Relaxed structures: In2GaAlO6

In In2GaAlO6, every In atom was replaced by Sc, Gd or Lu. Each began in the structure of In2GaAlO6, and the atoms and the lattice relaxed within its symmetry.

Lu2GaAlO6 (R3), held on the lattice of In2GaAlO6, relaxed in PBE:
{"group": "R3", "cell": {"a": 5.26, "c": 13.79}, "sites": [["Al", "3a", 0, 0, 0.6489], ["Ga", "3a", 0, 0, 0.1464], ["Lu", "3a", 0, 0, 0.368], ["Lu", "3a", 0, 0, 0.87], ["O", "9b", 0.0052, 0.6017, 0.9128], ["O", "9b", 0.0202, 0.4106, 0.4094]]}
